Relaxed structures: Nb4Mo3Rh

In Nb4Mo3Rh, one Mo atom in 12 (14-fold site) was replaced by Mn or W. All runs used one cell of 32 atoms, in which the atoms and the lattice relaxed.

Nb4Mo3Rh (Pmmm), relaxed in r2SCAN+SOC:
{"group": "Pmmm", "cell": {"a": 3.22, "b": 4.548, "c": 9.013}, "sites": [["Mo", "1f", 0.5, 0.5, 0], ["Mo", "2s", 0.5, 0, 0.2559], ["Nb", "1a", 0, 0, 0], ["Nb", "1c", 0, 0, 0.5], ["Nb", "2r", 0, 0.5, 0.2478], ["Rh", "1h", 0.5, 0.5, 0.5]]}

Mn substituting for Mo (14-fold site) in Nb4Mo3Rh (Pmmm), 1 in 12, relaxed in r2SCAN:
{"group": "Fmm2", "cell": {"a": 9.069, "b": 12.849, "c": 17.962}, "sites": [["Mn", "4a", 0, 0, 0.7469], ["Mo", "4a", 0, 0, 0.0034], ["Mo", "4a", 0, 0, 0.2471], ["Mo", "4a", 0, 0, 0.5029], ["Mo", "8b", 0.25, 0.25, 0.3744], ["Mo", "8c", 0, 0.2486, 0.7469], ["Mo", "8c", 0, 0.2499, 0.5029], ["Mo", "8d", 0.2485, 0, 0.874], ["Nb", "8c", 0, 0.1236, 0.6263], ["Nb", "8c", 0, 0.1239, 0.874], ["Nb", "8c", 0, 0.1255, 0.3745], ["Nb", "8c", 0, 0.1257, 0.1256], ["Nb", "16e", 0.2472, 0.124, 0.7512], ["Nb", "16e", 0.2498, 0.1252, 0.9987], ["Rh", "8b", 0.25, 0.25, 0.1252], ["Rh", "8d", 0.2474, 0, 0.6263]]}

Mn substituting for Mo (14-fold site) in Nb4Mo3Rh (Pmmm), 1 in 12, relaxed in PBEsol:
{"group": "Fmm2", "cell": {"a": 9.002, "b": 12.755, "c": 17.824}, "sites": [["Mn", "4a", 0, 0, 0.7469], ["Mo", "4a", 0, 0, 0.0031], ["Mo", "4a", 0, 0, 0.2472], ["Mo", "4a", 0, 0, 0.5027], ["Mo", "8b", 0.25, 0.25, 0.3744], ["Mo", "8c", 0, 0.2488, 0.7471], ["Mo", "8c", 0, 0.2499, 0.5028], ["Mo", "8d", 0.2485, 0, 0.874], ["Nb", "8c", 0, 0.1235, 0.6265], ["Nb", "8c", 0, 0.124, 0.8741], ["Nb", "8c", 0, 0.1254, 0.3745], ["Nb", "8c", 0, 0.1257, 0.1256], ["Nb", "16e", 0.2474, 0.124, 0.7511], ["Nb", "16e", 0.2498, 0.1251, 0.9987], ["Rh", "8b", 0.25, 0.25, 0.1253], ["Rh", "8d", 0.248, 0, 0.6261]]}

Mn substituting for Mo (14-fold site) in Nb4Mo3Rh (Pmmm), 1 in 12, relaxed in r2SCAN+SOC:
{"group": "Fmm2", "cell": {"a": 9.068, "b": 12.85, "c": 17.966}, "sites": [["Mn", "4a", 0, 0, 0.7469], ["Mo", "4a", 0, 0, 0.0033], ["Mo", "4a", 0, 0, 0.2471], ["Mo", "4a", 0, 0, 0.5029], ["Mo", "8b", 0.25, 0.25, 0.3744], ["Mo", "8c", 0, 0.2486, 0.7469], ["Mo", "8c", 0, 0.2499, 0.5029], ["Mo", "8d", 0.2485, 0, 0.874], ["Nb", "8c", 0, 0.1236, 0.6263], ["Nb", "8c", 0, 0.1239, 0.874], ["Nb", "8c", 0, 0.1255, 0.3745], ["Nb", "8c", 0, 0.1257, 0.1256], ["Nb", "16e", 0.2472, 0.124, 0.7512], ["Nb", "16e", 0.2498, 0.1252, 0.9987], ["Rh", "8b", 0.25, 0.25, 0.1252], ["Rh", "8d", 0.2474, 0, 0.6263]]}

Mn substituting for Mo (14-fold site) in Nb4Mo3Rh (Pmmm), 1 in 12, relaxed in HSE06:
{"group": "Fmm2", "cell": {"a": 9.038, "b": 12.781, "c": 17.881}, "sites": [["Mn", "4a", 0, 0, 0.2529], ["Mo", "4a", 0, 0, 0.4971], ["Mo", "4a", 0, 0, 0.753], ["Mo", "4a", 0, 0, 0.9964], ["Mo", "8b", 0.25, 0.25, 0.1255], ["Mo", "8c", 0, 0.2485, 0.2534], ["Mo", "8c", 0, 0.2498, 0.4969], ["Mo", "8d", 0.2486, 0, 0.126], ["Nb", "8c", 0, 0.1236, 0.1261], ["Nb", "8c", 0, 0.1241, 0.374], ["Nb", "8c", 0, 0.1256, 0.6254], ["Nb", "8c", 0, 0.1257, 0.8744], ["Nb", "16e", 0.247, 0.1239, 0.2482], ["Nb", "16e", 0.2497, 0.1252, 0.0019], ["Rh", "8b", 0.25, 0.25, 0.375], ["Rh", "8d", 0.2472, 0, 0.3735]]}

W substituting for Mo (14-fold site) in Nb4Mo3Rh (Pmmm), 1 in 12, relaxed in r2SCAN:
{"group": "Fmm2", "cell": {"a": 9.098, "b": 12.881, "c": 18.028}, "sites": [["Mo", "4a", 0, 0, 0.0032], ["Mo", "4a", 0, 0, 0.2471], ["Mo", "4a", 0, 0, 0.5028], ["Mo", "8b", 0.25, 0.25, 0.3751], ["Mo", "8c", 0, 0.2496, 0.747], ["Mo", "8c", 0, 0.2499, 0.0028], ["Mo", "8d", 0.2499, 0, 0.8749], ["Nb", "8c", 0, 0.1249, 0.375], ["Nb", "8c", 0, 0.125, 0.125], ["Nb", "8c", 0, 0.1251, 0.6248], ["Nb", "8c", 0, 0.1252, 0.8752], ["Nb", "16e", 0.2495, 0.1251, 0.251], ["Nb", "16e", 0.2499, 0.125, 0.4989], ["Rh", "8b", 0.25, 0.25, 0.1249], ["Rh", "8d", 0.2499, 0, 0.6251], ["W", "4a", 0, 0, 0.7476]]}

W substituting for Mo (14-fold site) in Nb4Mo3Rh (Pmmm), 1 in 12, relaxed in PBEsol:
{"group": "Fmm2", "cell": {"a": 9.032, "b": 12.789, "c": 17.887}, "sites": [["Mo", "4a", 0, 0, 0.0029], ["Mo", "4a", 0, 0, 0.2473], ["Mo", "4a", 0, 0, 0.5026], ["Mo", "8b", 0.25, 0.25, 0.3751], ["Mo", "8c", 0, 0.2496, 0.7472], ["Mo", "8c", 0, 0.2499, 0.0026], ["Mo", "8d", 0.2499, 0, 0.8749], ["Nb", "8c", 0, 0.1249, 0.375], ["Nb", "8c", 0, 0.125, 0.125], ["Nb", "8c", 0, 0.1252, 0.6247], ["Nb", "8c", 0, 0.1252, 0.8752], ["Nb", "16e", 0.2494, 0.1252, 0.251], ["Nb", "16e", 0.2499, 0.125, 0.4989], ["Rh", "8b", 0.25, 0.25, 0.1249], ["Rh", "8d", 0.25, 0, 0.6251], ["W", "4a", 0, 0, 0.7478]]}

W substituting for Mo (14-fold site) in Nb4Mo3Rh (Pmmm), 1 in 12, relaxed in r2SCAN+SOC:
{"group": "Fmm2", "cell": {"a": 9.096, "b": 12.883, "c": 18.033}, "sites": [["Mo", "4a", 0, 0, 0.0032], ["Mo", "4a", 0, 0, 0.2471], ["Mo", "4a", 0, 0, 0.5028], ["Mo", "8b", 0.25, 0.25, 0.3751], ["Mo", "8c", 0, 0.2495, 0.747], ["Mo", "8c", 0, 0.2499, 0.0028], ["Mo", "8d", 0.2498, 0, 0.8749], ["Nb", "8c", 0, 0.1249, 0.375], ["Nb", "8c", 0, 0.125, 0.125], ["Nb", "8c", 0, 0.1251, 0.6248], ["Nb", "8c", 0, 0.1252, 0.8752], ["Nb", "16e", 0.2495, 0.1251, 0.251], ["Nb", "16e", 0.2499, 0.125, 0.4989], ["Rh", "8b", 0.25, 0.25, 0.1249], ["Rh", "8d", 0.25, 0, 0.6251], ["W", "4a", 0, 0, 0.7476]]}

W substituting for Mo (14-fold site) in Nb4Mo3Rh (Pmmm), 1 in 12, relaxed in HSE06:
{"group": "Fmm2", "cell": {"a": 9.056, "b": 12.805, "c": 17.972}, "sites": [["Mo", "4a", 0, 0, 0.497], ["Mo", "4a", 0, 0, 0.7531], ["Mo", "4a", 0, 0, 0.9966], ["Mo", "8b", 0.25, 0.25, 0.1249], ["Mo", "8c", 0, 0.2495, 0.2532], ["Mo", "8c", 0, 0.2499, 0.9969], ["Mo", "8d", 0.2499, 0, 0.125], ["Nb", "8c", 0, 0.1249, 0.625], ["Nb", "8c", 0, 0.125, 0.875], ["Nb", "8c", 0, 0.1252, 0.3753], ["Nb", "8c", 0, 0.1252, 0.1247], ["Nb", "16e", 0.2493, 0.1252, 0.7485], ["Nb", "16e", 0.2499, 0.125, 0.5016], ["Rh", "8b", 0.25, 0.25, 0.3751], ["Rh", "8d", 0.25, 0, 0.3749], ["W", "4a", 0, 0, 0.2526]]}
